Relaxed structures: WSTe

In WSTe, every W atom was replaced by Nb or Mo. Each began in the structure of WSTe, and the atoms and the lattice relaxed within its symmetry.

NbSTe (R3m), relaxed in PBE+D3(BJ) (VASP):
{"group": "R3m", "cell": {"a": 3.463, "c": 19.067}, "sites": [["Nb", "3a", 0, 0, 0.0099], ["S", "3a", 0, 0, 0.4185], ["Te", "3a", 0, 0, 0.2403]]}
